Relaxed structures: TaW3

In TaW3, every W atom was replaced by Nb or Mo. Each began in the structure of TaW3, and the atoms and the lattice relaxed within its symmetry.

TaW3 (Cmcm), relaxed in PBEsol (our DFT code):
{"group": "Cmcm", "cell": {"a": 6.363, "b": 8.999, "c": 4.493}, "sites": [["Ta", "4c", 0, 0.1244, 0.75], ["W", "4c", 0, 0.3744, 0.25], ["W", "8g", 0.2477, 0.3749, 0.75]]}

TaW3 (Cmcm), relaxed in optB88-vdW (VASP):
{"group": "Cmcm", "cell": {"a": 6.424, "b": 9.087, "c": 4.538}, "sites": [["Ta", "4c", 0, 0.1242, 0.75], ["W", "4c", 0, 0.3742, 0.25], ["W", "8g", 0.2476, 0.3749, 0.75]]}

TaW3 (Cmcm), relaxed in BEEF-vdW (VASP):
{"group": "Cmcm", "cell": {"a": 6.435, "b": 9.099, "c": 4.543}, "sites": [["Ta", "4c", 0, 0.1242, 0.75], ["W", "4c", 0, 0.3743, 0.25], ["W", "8g", 0.2475, 0.3749, 0.75]]}

TaW3 (Cmcm), relaxed in r2SCAN+SOC (our DFT code):
{"group": "Cmcm", "cell": {"a": 6.398, "b": 9.045, "c": 4.516}, "sites": [["Ta", "4c", 0, 0.1241, 0.75], ["W", "4c", 0, 0.3742, 0.25], ["W", "8g", 0.2474, 0.3749, 0.75]]}

TaW3 (Cmcm), relaxed in HISS (our DFT code):
{"group": "Cmcm", "cell": {"a": 6.37, "b": 9.006, "c": 4.503}, "sites": [["Ta", "4c", 0, 0.1241, 0.75], ["W", "4c", 0, 0.3742, 0.25], ["W", "8g", 0.2469, 0.3749, 0.75]]}

TaW3 (Cmcm), relaxed in HSE06 (our DFT code):
{"group": "Cmcm", "cell": {"a": 6.388, "b": 9.024, "c": 4.508}, "sites": [["Ta", "4c", 0, 0.1242, 0.75], ["W", "4c", 0, 0.3743, 0.25], ["W", "8g", 0.2471, 0.3749, 0.75]]}

TaW3 (Cmcm), relaxed in vdW-DF-cx (SIESTA):
{"group": "Cmcm", "cell": {"a": 6.387, "b": 9.031, "c": 4.513}, "sites": [["Ta", "4c", 0, 0.1244, 0.75], ["W", "4c", 0, 0.3745, 0.25], ["W", "8g", 0.2477, 0.3749, 0.75]]}

TaNb3 (Cmcm), relaxed in PBEsol (our DFT code):
{"group": "Cmcm", "cell": {"a": 6.549, "b": 9.256, "c": 4.629}, "sites": [["Nb", "4c", 0, 0.3726, 0.25], ["Nb", "8g", 0.2475, 0.3749, 0.75], ["Ta", "4c", 0, 0.1222, 0.75]]}

TaNb3 (Cmcm), relaxed in optB88-vdW (VASP):
{"group": "Cmcm", "cell": {"a": 6.607, "b": 9.341, "c": 4.672}, "sites": [["Nb", "4c", 0, 0.3727, 0.25], ["Nb", "8g", 0.2475, 0.3749, 0.75], ["Ta", "4c", 0, 0.1221, 0.75]]}

TaNb3 (Cmcm), relaxed in BEEF-vdW (VASP):
{"group": "Cmcm", "cell": {"a": 6.639, "b": 9.377, "c": 4.681}, "sites": [["Nb", "4c", 0, 0.3722, 0.25], ["Nb", "8g", 0.2469, 0.3748, 0.75], ["Ta", "4c", 0, 0.1215, 0.75]]}

TaNb3 (Cmcm), relaxed in r2SCAN+SOC (our DFT code):
{"group": "Cmcm", "cell": {"a": 6.613, "b": 9.347, "c": 4.663}, "sites": [["Nb", "4c", 0, 0.3718, 0.25], ["Nb", "8g", 0.2466, 0.3748, 0.75], ["Ta", "4c", 0, 0.1209, 0.75]]}

TaNb3 (Cmcm), relaxed in HISS (our DFT code):
{"group": "Cmcm", "cell": {"a": 6.591, "b": 9.318, "c": 4.673}, "sites": [["Nb", "4c", 0, 0.3709, 0.25], ["Nb", "8g", 0.2454, 0.3746, 0.75], ["Ta", "4c", 0, 0.119, 0.75]]}

TaNb3 (Cmcm), relaxed in HSE06 (our DFT code):
{"group": "Cmcm", "cell": {"a": 6.602, "b": 9.341, "c": 4.651}, "sites": [["Nb", "4c", 0, 0.3713, 0.25], ["Nb", "8g", 0.2457, 0.3748, 0.75], ["Ta", "4c", 0, 0.1197, 0.75]]}

TaNb3 (Cmcm), relaxed in vdW-DF-cx (SIESTA):
{"group": "Cmcm", "cell": {"a": 6.569, "b": 9.276, "c": 4.645}, "sites": [["Nb", "4c", 0, 0.3728, 0.25], ["Nb", "8g", 0.2477, 0.3749, 0.75], ["Ta", "4c", 0, 0.1222, 0.75]]}

TaMo3 (Cmcm), relaxed in r2SCAN (our DFT code):
{"group": "Cmcm", "cell": {"a": 6.371, "b": 9.0, "c": 4.502}, "sites": [["Mo", "4c", 0, 0.3736, 0.25], ["Mo", "8g", 0.247, 0.375, 0.75], ["Ta", "4c", 0, 0.1235, 0.75]]}

TaMo3 (Cmcm), relaxed in PBEsol (our DFT code):
{"group": "Cmcm", "cell": {"a": 6.329, "b": 8.948, "c": 4.469}, "sites": [["Mo", "4c", 0, 0.374, 0.25], ["Mo", "8g", 0.2472, 0.375, 0.75], ["Ta", "4c", 0, 0.1239, 0.75]]}

TaMo3 (Cmcm), relaxed in r2SCAN+SOC (our DFT code):
{"group": "Cmcm", "cell": {"a": 6.371, "b": 8.999, "c": 4.502}, "sites": [["Mo", "4c", 0, 0.3735, 0.25], ["Mo", "8g", 0.247, 0.375, 0.75], ["Ta", "4c", 0, 0.1234, 0.75]]}

TaMo3 (Cmcm), relaxed in HSE06 (our DFT code):
{"group": "Cmcm", "cell": {"a": 6.348, "b": 8.949, "c": 4.492}, "sites": [["Mo", "4c", 0, 0.3735, 0.25], ["Mo", "8g", 0.2465, 0.375, 0.75], ["Ta", "4c", 0, 0.1234, 0.75]]}

TaNb3 (Cmcm), held on the lattice of TaW3, relaxed in r2SCAN (our DFT code):
{"group": "Cmcm", "cell": {"a": 6.395, "b": 9.044, "c": 4.516}, "sites": [["Nb", "4c", 0, 0.3725, 0.25], ["Nb", "8g", 0.2471, 0.3749, 0.75], ["Ta", "4c", 0, 0.122, 0.75]]}

TaNb3 (Cmcm), held on the lattice of TaW3, relaxed in PBEsol (our DFT code):
{"group": "Cmcm", "cell": {"a": 6.363, "b": 8.999, "c": 4.493}, "sites": [["Nb", "4c", 0, 0.3729, 0.25], ["Nb", "8g", 0.2475, 0.3749, 0.75], ["Ta", "4c", 0, 0.1226, 0.75]]}

TaNb3 (Cmcm), held on the lattice of TaW3, relaxed in r2SCAN+SOC (our DFT code):
{"group": "Cmcm", "cell": {"a": 6.398, "b": 9.045, "c": 4.516}, "sites": [["Nb", "4c", 0, 0.3723, 0.25], ["Nb", "8g", 0.2469, 0.3748, 0.75], ["Ta", "4c", 0, 0.1218, 0.75]]}

TaNb3 (Cmcm), held on the lattice of TaW3, relaxed in HSE06 (our DFT code):
{"group": "Cmcm", "cell": {"a": 6.388, "b": 9.025, "c": 4.508}, "sites": [["Nb", "4c", 0, 0.3716, 0.25], ["Nb", "8g", 0.2449, 0.3747, 0.75], ["Ta", "4c", 0, 0.12, 0.75]]}
